Crystal record: Nb2W2S6TeSe (Pm)

This crystal was built from NbWS3Te (Pmm2; itself made from WS2 by substitution) by replacing 50% of the Te by Se in an ordered pattern.

PBE+D3(BJ): plane-wave DFT (GPAW), gave the structure
SCAN: meta-GGA DFT (GPAW), at the PBE+D3(BJ) geometry

Computing times, on virtual CPUs of a shared server
Method | k-points | One run
PBE+D3(BJ) (GPAW) | 10×3×6 | 2 min on 8 CPUs
SCAN (GPAW) | 10×3×6 | 5 min on 8 CPUs
One run is the wall time to compute the 12-atom cell from scratch, at fixed geometry with those k-points, plus any analysis of its bands, orbitals and charges, which differs between methods.

The density of states is a broadened average over interpolated bands, and can be 20% or more from the value at the Fermi level itself. The orbitals' densities at the program's own Fermi level add up to more than the PBE+D3(BJ) density of states. Two such values in three are over 10% too low, and some by half. The formation energy's elemental references include the S8 molecule.

data_Nb2W2S6TeSe
_symmetry_space_group_name_H-M 'Pm'
_symmetry_Int_Tables_number 6
_cell_length_a 5.689
_cell_length_b 3.29
_cell_length_c 12.281
_cell_angle_alpha 90
_cell_angle_beta 90.11
_cell_angle_gamma 90
loop_
_atom_site_label
_atom_site_fract_x
_atom_site_fract_y
_atom_site_fract_z
S1 0.1728 0 0.1202
S2 0.1726 0 0.8725
S3 0.8344 0 0.6366
S4 0.6633 0.5 0.1234
S5 0.8341 0 0.3771
S6 0.6619 0.5 0.87
Nb1 0.8297 0 0.9967
Nb2 0.6841 0.5 0.5073
Se1 0.3304 0.5 0.6399
Te1 0.3302 0.5 0.3524
W1 0.3378 0.5 0.9966
W2 0.1486 0 0.5072

Method | Formation energy (eV/atom) | Volume per atom (Å³) | Density of states within 0.4 eV of E_F (states/eV per atom)
PBE+D3(BJ) | −0.919 | 19.15 | 0.44
SCAN | n/a | n/a | 0.39

It has no band gap in PBE+D3(BJ), and the states at the Fermi level are mainly Nb d and W d.